Relaxed structures: Sc2Se2Te

One point defect at a time was put into strained Sc2Se2Te: Se vacancy (6-fold site); Se vacancy (3-fold site). The perfect cell has 35 atoms. Its lattice was held, and the atoms relaxed.

A neutral Se vacancy (6-fold site) in Sc2Se2Te (R3m), under -1% of biaxial strain in the (0001) plane, 35-atom cell, relaxed in PBE+D3(BJ) (VASP):
{"group": "R3", "cell": {"a": 10.163, "c": 28.527}, "sites": [["Sc", "3a", 0, 0, 0.3962], ["Sc", "3a", 0, 0, 0.6102], ["Sc", "9b", 0.0469, 0.8089, 0.2763], ["Sc", "9b", 0.0483, 0.8075, 0.0632], ["Sc", "9b", 0.1399, 0.425, 0.6102], ["Sc", "9b", 0.1418, 0.4292, 0.3968], ["Se", "3a", 0, 0, 0.2284], ["Se", "9b", 0.0468, 0.8116, 0.8965], ["Se", "9b", 0.0484, 0.8088, 0.6708], ["Se", "9b", 0.1423, 0.4269, 0.004], ["Se", "9b", 0.1432, 0.4287, 0.2284], ["Te", "3a", 0, 0, 0.7902], ["Te", "9b", 0.0474, 0.8094, 0.4563], ["Te", "9b", 0.1447, 0.4307, 0.7891]]}

A neutral Se vacancy (3-fold site) in Sc2Se2Te (R3m), under -1% of biaxial strain in the (0001) plane, 35-atom cell, spin-polarized, relaxed in PBE+D3(BJ) (VASP):
{"group": "R3", "cell": {"a": 10.163, "c": 28.527}, "sites": [["Sc", "3a", 0, 0, 0.3966], ["Sc", "3a", 0, 0, 0.6085], ["Sc", "9b", 0.0488, 0.8102, 0.063], ["Sc", "9b", 0.0498, 0.7981, 0.2805], ["Sc", "9b", 0.1412, 0.4293, 0.6095], ["Sc", "9b", 0.142, 0.4267, 0.397], ["Se", "3a", 0, 0, 0.0031], ["Se", "9b", 0.0484, 0.8065, 0.8946], ["Se", "9b", 0.0488, 0.812, 0.6707], ["Se", "9b", 0.1429, 0.4234, 0.2278], ["Se", "9b", 0.1434, 0.43, 0.0028], ["Te", "3a", 0, 0, 0.7895], ["Te", "9b", 0.0471, 0.8094, 0.4566], ["Te", "9b", 0.1441, 0.4297, 0.7899]]}
